Relaxed structures: AlAs

In AlAs, one As atom in 16 was replaced by Si, Sb or Te. All runs used one cell of 32 atoms, in which the atoms and the lattice relaxed.

Si substituting for As in AlAs (F-43m), 1 in 16, relaxed in PBE (Quantum ESPRESSO):
{"group": "I-43m", "cell": {"a": 11.471}, "sites": [["Al", "8c", 0.1228, 0.1228, 0.8772], ["Al", "24g", 0.1248, 0.1248, 0.3745], ["As", "6b", 0, 0, 0.5], ["As", "24g", 0.0005, 0.2502, 0.7498], ["Si", "2a", 0, 0, 0]]}

Sb substituting for As in AlAs (F-43m), 1 in 16, relaxed in PBE (Quantum ESPRESSO):
{"group": "I-43m", "cell": {"a": 11.528}, "sites": [["Al", "8c", 0.1319, 0.1319, 0.8681], ["Al", "24g", 0.124, 0.124, 0.3753], ["As", "6b", 0, 0, 0.5], ["As", "24g", 0.0002, 0.2521, 0.2521], ["Sb", "2a", 0, 0, 0]]}

Te substituting for As in AlAs (F-43m), 1 in 16, spin-polarized, relaxed in PBE (Quantum ESPRESSO):
{"group": "I-43m", "cell": {"a": 11.521}, "sites": [["Al", "8c", 0.1373, 0.1373, 0.8627], ["Al", "24g", 0.1246, 0.3754, 0.6246], ["As", "6b", 0, 0, 0.5], ["As", "24g", 0.0017, 0.252, 0.252], ["Te", "2a", 0, 0, 0]]}
